CuSn5O6 (Cm)

CuSn5O6 was modelled from CdSn5O6 (Cm; itself made from SnO by substitution) by replacing Cd by Cu.

How was it computed?
VASP relaxed the cell in PBE, with PBE PAW potentials (O, Cu, Sn_d), a 520 eV cutoff, Gaussian smearing of 0.1 eV. A copy was also relaxed with the machine-learned potential MACE-MPA-0.

Computing times, on virtual CPUs of a shared server
Method | k-points | One run
PBE (VASP) | 7×7×5 | 3.4 min on 8 CPUs
LAK (VASP) | 7×7×5 | 14 min on 16 CPUs
MACE-MPA-0 | n/a | under 1 s on 1 CPU
One run is the wall time to compute the 12-atom cell from scratch, at fixed geometry with those k-points, plus any analysis of its bands, orbitals and charges, which differs between methods.

An atom moved by 1.0 Å as the cell relaxed, so its bonds may not be those that it was built with. The density of states is a broadened average over interpolated bands, and can be 20% or more from the value at the Fermi level itself.

What does the calculation predict?
Property | Method and value
Formation energy (eV/atom) | PBE gives −1.134, MACE-MPA-0 gives −1.288
Volume per atom (Å³) | PBE gives 18.81, MACE-MPA-0 gives 19.84
Bulk modulus (GPa) | MACE-MPA-0 gives 28
Density of states within 0.4 eV of E_F (states/eV per atom) | PBE gives 0.25

It has no band gap in PBE, and the states at the Fermi level are mainly Cu d and O p.

What is known of its stability?
At 0 K, MACE-MPA-0 finds no imaginary vibration in a supercell of 48 atoms.

Where are the atoms?
{"space_group": "Cm (No. 8)", "abc_angstrom": [11.537, 5.446, 7.423], "angles": [90, 104.52, 90], "sites": [["O", "4b", 0.2504, 0.2472, 0.9985], ["O", "4b", 0.419, 0.2479, 0.3317], ["O", "4b", 0.0933, 0.25, 0.6564], ["Cu", "2a", 0.8558, 0, 0.1422], ["Sn", "2a", 0.592, 0, 0.8963], ["Sn", "2a", 0.5797, 0, 0.4084], ["Sn", "2a", 0.259, 0, 0.245], ["Sn", "2a", 0.2542, 0, 0.7577], ["Sn", "2a", 0.934, 0, 0.5771]]}